PbTiGeO5 (C2/c)

PbTiGeO5 was modelled from CaTiGeO5 (C2/c) by replacing Ca by Pb.

Method
VASP relaxed the cell in HSE06, with PBE PAW potentials (O, Ti_sv, Ge_d, Pb_d), a 520 eV cutoff, Gaussian smearing of 0.02 eV, 25% exact exchange screened at 0.2 1/Å, and energies, forces and stresses corrected to twice the k-points along each axis by r2SCAN's change. That geometry also served for AM05+U (VASP; U = 3 eV on Ti d, U = 7.5 eV on Zn d). A copy was also relaxed with r2SCAN (VASP).

Computing times, on virtual CPUs of a shared AMD EPYC server
Method | k-points | One run
HSE06 (VASP) | 3×3×2 | 16 min on 16 CPUs
r2SCAN (VASP) | 5×5×4 | 4.7 min on 12 CPUs
AM05+U (VASP) | 5×5×4 | 7 min on 1 CPU
MS2 (VASP) | 5×5×4 | 8.8 min on 2 CPUs
TPSSh (VASP) | 3×3×2 | 7.3 min on 16 CPUs
One run is the wall time to compute the 16-atom cell from scratch, at fixed geometry with those k-points, plus any analysis of its bands, orbitals and charges, which differs between methods. Semilocal runs correct the energies, forces and stresses of HSE06 (VASP) for a coarse k-mesh, and a single run's time leaves them out.

Spin-orbit coupling is left out of the properties listed below, though the crystal holds Pb. The HSE06 k-mesh is coarse, which can put its gap about 0.05 eV off.

Structure
data_PbTiGeO5
_symmetry_space_group_name_H-M 'C2/c'
_symmetry_Int_Tables_number 15
_cell_length_a 6.891
_cell_length_b 9.118
_cell_length_c 7.266
_cell_angle_alpha 90
_cell_angle_beta 114.24
_cell_angle_gamma 90
loop_
_atom_site_label
_atom_site_fract_x
_atom_site_fract_y
_atom_site_fract_z
O1 0 0.058 0.75
O2 0.0937 0.2045 0.1047
O3 0.2984 0.0697 0.5889
Pb1 0 0.6797 0.25
Ti1 0 0 0
Ge1 0 0.3153 0.25

Properties
Property | HSE06 | r2SCAN | AM05+U
Band gap (eV) | 3.20 | 2.24 | 2.30
Formation energy (eV/atom) | −2.189 | −2.316 | n/a
Volume per atom (Å³) | 13.01 | 13.05 | n/a
Harmonic-mean electron mass (m_e) | n/a | 1.215 | n/a
Harmonic-mean hole mass (m_e) | n/a | 0.84 | n/a

In HSE06 the gap is direct; the valence edge is mainly O p and Pb s; the conduction edge is mainly Ti d.

Stability
At 0 K, the machine-learned potential MACE-MPA-0 finds it unstable against strain.